Crystal record: Mg3ZnO (Pm-3m)

This crystal was derived from Ca3ZnO (Pm-3m) by replacing Ca by Mg.

Method
Structure relaxed by r2SCAN in our DFT code. Relaxed separately: the hybrid HSE06 (our DFT code), PBEsol (our DFT code) and the machine-learned potential SevenNet-0.

Computing times, on virtual CPUs of a shared AMD EPYC server
Method | k-points | One run
r2SCAN (our DFT code) | 8×8×8 | 16 s on 1 CPU
PBEsol (our DFT code) | 8×8×8 | 11 s on 1 CPU
r2SCAN (our DFT code, second run) | 8×8×8 | 9.8 s on 1 CPU
r2SCAN-L (VASP) | 8×8×8 | not given
HSE06 (our DFT code) | 7×7×7 | 29 s on 2 CPUs
SevenNet-0 | n/a | under 1 s on 1 CPU
One run is the wall time to compute the 5-atom cell from scratch, at fixed geometry with those k-points, plus any analysis of its bands, orbitals and charges, which differs between methods.

HSE06 tends to make a metal's bands too wide and its moments too large, so a GGA is often nearer to measurement. The density of states is a broadened average over interpolated bands, and can be 20% or more from the value at the Fermi level itself.

Properties
Property | Method and value
Formation energy (eV/atom) | r2SCAN gives −0.992, HSE06 gives −0.905, PBEsol gives −0.931, SevenNet-0 gives −0.839
Volume per atom (Å³) | r2SCAN gives 15.06, HSE06 gives 15.29, PBEsol gives 15.12, SevenNet-0 gives 15.22
Bulk modulus (GPa) | PBEsol gives 72, SevenNet-0 gives 61
Density of states at E_F (states/eV per atom) | r2SCAN gives 0.21, HSE06 gives 0.18, PBEsol gives 0.23
Highest phonon at Γ (cm⁻¹) | r2SCAN gives 401, HSE06 gives 374, PBEsol gives 395, SevenNet-0 gives 438

It has no band gap in r2SCAN. It has none in HSE06 either.

Stability
At 0 K, r2SCAN finds no imaginary vibration at the zone centre, though HSE06 finds almost no stiffness against one strain.

Structure
The crystal is cubic, Pm-3m (No. 221), with a = 4.223 Å. Its sites are O 1b (1/2, 1/2, 1/2); Mg 3c (0, 1/2, 1/2); Zn 1a (0, 0, 0).